Magnetic moments of Rb3Fe2O4 (Fdd2)

The starting structure is that of K3Fe2O4 (Fddd), with K replaced by Rb.

Method
VASP relaxed the atoms and the lattice in PBE+U, with PBE PAW potentials (O, Fe_pv, Rb_sv), a 520 eV cutoff, Gaussian smearing of 0.05 eV, U = 5.3 eV on Fe d and 4×4×4 k-points along the computed cell's own vectors. r2SCAN was run once at that geometry, with no U, from the same starting spins. The spins are collinear and spin–orbit coupling is left out, so no moment has an orbital part. An atom's moment is the part within a sphere round it, so the atoms' moments needn't add up to the cell's. In a test, such moments on V to Ni lay typically 0.2 to 0.4 μB from measured ordered moments. In a test, a search of spin orders like the one below ended with antiparallel spins for three in four known antiferromagnets, and with parallel ones for seven in eight ferromagnets.

Computing times, on virtual CPUs of a shared server
Method | k-points | Work | Runs | Total CPU time
PBE+U (VASP) | 4×4×4 | 1 cell of 18 atoms, relaxed | 21 | 24 h
r2SCAN (VASP) | 4×4×4 | 1 cell of 18 atoms, fixed geometry | 1 | 2.9 h
A total includes any relaxation, mostly from another method's geometry, and further runs for band edges, spin states, other properties or references, whose cells and meshes can differ.

The PBE+U formation energy is against the pure elements, each relaxed by the same method but with no U on Fe. It includes the fitted corrections of Wang et al. (2021) that the Materials Project uses: −0.687 eV for each O and −2.256 eV for each Fe. In a test on known compounds, such values lay typically 0.05 eV per atom from measured enthalpies, and over 0.18 in one case of ten. It doesn't show whether the crystal is stable against other compounds.

Structure
The crystal is orthorhombic, Fdd2 (No. 43), with a = 6.249 Å, b = 11.906 Å, c = 17.752 Å. These and the sites are of the conventional cell, and the computed one has 18 atoms.

Element | Site | Position | Spin moment in PBE+U (μB) | Spin moment in r2SCAN (μB)
O | 16b | 0.1336, 0.1315, 0.1218 | 0.18 | 0.25
O | 16b | 0.2358, 0.0571, 0.7487 | 0.17 | 0.25
Fe | 8a | 0, 0, 0.1931 | 3.75 | 3.67
Fe | 8a | 0, 0, 0.8093 | 4.19 | 3.94
Rb | 8a | 0, 0, 0.3923 | 0.00 | 0.00
Rb | 8a | 0, 0, 0.0010 | 0.00 | 0.00
Rb | 8a | 0, 0, 0.6083 | 0.00 | 0.00

Results
Net spin moment of the 18-atom cell: PBE+U gives 18.00 μB, r2SCAN gives 18.00 μB
Formation energy: PBE+U gives −1.541 eV/atom
Volume: PBE+U gives 18.34 Å³ per atom

In PBE+U the state given has parallel spins, and a gap at the computed k-points. Its spins started with sizes of 5 μB on Fe. The crystal was first relaxed from a start with parallel spins, and two other patterns of signs were then tried at that geometry. The first state was taken further. The nearest other had antiparallel spins that cancel, and lay 8 meV per atom of Fe above it. So small a difference leaves the true order open. While the symmetry was kept, the lowest of these states had partly filled d levels and no gap. So it was relaxed again with no symmetry, which lets the d orbitals fill otherwise. That lowered it by 44 meV per atom, and gave the structure and values here. The orders weren't compared again. Any distortions of under 0.02 Å were then averaged out. The crystal started in the space group Fddd and ended in Fdd2. That change may belong to this one state at 0 K, and need not be seen in a sample.